Computed properties of TaNbAg2 (Pccm)

TaNbAg2 was modelled from TaAu (Cmme) by replacing Au by Ag, then making a 2 + 2 superlattice of Ta and Nb (100) planes ({001} on the underlying tetragonal axes).

How was it computed?
r2SCAN: meta-GGA DFT (VASP), gave the structure
PBEsol: plane-wave DFT (Quantum ESPRESSO), relaxed for itself
MACE-MPA-0: machine-learned potential, relaxed for itself

Computing times, on virtual CPUs of a shared Intel Xeon server
Method | k-points | One run
r2SCAN (VASP) | 7×5×4 | not given
PBEsol (Quantum ESPRESSO) | 7×5×4 | 5.5 min on 16 CPUs
MACE-MPA-0 | n/a | under 1 s on 1 CPU
One run is the wall time to compute the 16-atom cell from scratch, at fixed geometry with those k-points, plus any analysis of its bands, orbitals and charges, which differs between methods.

The density of states is a broadened average over interpolated bands, and can be 20% or more from the value at the Fermi level itself. The k-mesh alone can make changes of about 3% in the density of states, so its trend here is hardly resolved.

What does the calculation predict?
Property | r2SCAN | PBEsol | MACE-MPA-0
Formation energy (eV/atom) | 0.109 | 0.083 | 0.088
Volume per atom (Å³) | 17.59 | 17.06 | 18.09
Bulk modulus (GPa) | n/a | n/a | 132
Density of states within 0.4 eV of E_F (states/eV per atom) | 0.64 | 0.65 | n/a

It has no band gap in r2SCAN, and the states at the Fermi level are mainly Ta d and Nb d.

What is known of its stability?
At 0 K, MACE-MPA-0 finds no imaginary vibration in a supercell of 32 atoms. In r2SCAN it is unstable against its elements.

Where are the atoms?
The crystal is orthorhombic (Pccm). Its primitive cell in extended XYZ format, in Å:
16
Lattice="0 4.3722 0 0 0 7.0485 9.1322 0 0" pbc="T T T"
Nb 7.986 3.279 0.017
Nb 7.986 1.093 1.745
Nb 1.146 1.093 0.017
Nb 1.146 3.279 1.745
Ta 8.037 3.279 3.507
Ta 8.037 1.093 5.304
Ta 1.096 1.093 3.507
Ta 1.096 3.279 5.304
Ag 3.454 3.279 7.028
Ag 3.412 3.279 3.544
Ag 3.454 1.093 1.783
Ag 3.412 1.093 5.266
Ag 5.678 1.093 7.028
Ag 5.72 1.093 3.544
Ag 5.678 3.279 1.783
Ag 5.72 3.279 5.266